Magnetic moments of Rb3GdO3 (I-43m)

The starting structure is that of K3BiO3 (I-43m), with Bi replaced by Gd, and K replaced by Rb.

VASP relaxed the atoms and the lattice in PBE+U, with PBE PAW potentials (O, Rb_sv, Gd), a 520 eV cutoff, Gaussian smearing of 0.05 eV, U = 6 eV on Gd f and 3×3×3 k-points along the computed cell's own vectors. The spins are collinear and spin–orbit coupling is left out, so no moment has an orbital part. An atom's moment is the part within a sphere round it, so the atoms' moments needn't add up to the cell's. In a test, a search of spin orders like the one below ended with antiparallel spins for three in four known antiferromagnets, and with parallel ones for seven in eight ferromagnets.

Computing times, on virtual CPUs of a shared server
Method | k-points | Work | Runs | Total CPU time
PBE+U (VASP) | 3×3×3 | 1 cell of 28 atoms, relaxed | 4 | 5.9 h
A total includes any relaxation, mostly from another method's geometry, and further runs for band edges, spin states, other properties or references, whose cells and meshes can differ.

The PBE+U formation energy is against the pure elements, each relaxed by the same method. It includes the fitted corrections of Wang et al. (2021) that the Materials Project uses: −0.687 eV for each O. In a test on known compounds, such values lay typically 0.05 eV per atom from measured enthalpies, and over 0.18 in one case of ten. It doesn't show whether the crystal is stable against other compounds.

Property | Method and value
Net spin moment of the 28-atom cell | PBE+U gives 28.00 μB
Formation energy | PBE+U gives −2.022 eV/atom
Volume | PBE+U gives 26.83 Å³ per atom

In PBE+U the state given has parallel spins, and no gap or one of under 0.1 eV. Its spins started with sizes of 7 μB on Gd. The crystal was first relaxed from a start with parallel spins, and two other patterns of signs were then tried at that geometry. The first state is the one given. The nearest other had antiparallel spins that don't cancel, with a net moment of 14.00 μB for this cell, and lay within 1 meV per atom of Gd of it, above or below. So small a difference leaves the true order open. The relaxation kept the symmetry of the atoms and their starting spins. Any distortions of under 0.02 Å were then averaged out.

The crystal is cubic, I-43m (No. 217), with a = 11.453 Å. These and the sites are of the conventional cell, and the computed one has 28 atoms.

Element | Site | Position | Spin moment in PBE+U (μB)
O | 24g | 0.1282, 0.1282, 0.3331 | −0.05
Rb | 24g | 0.1227, 0.1227, 0.6023 | 0.00
Gd | 8c | 0.1526, 0.1526, 0.1526 | 6.86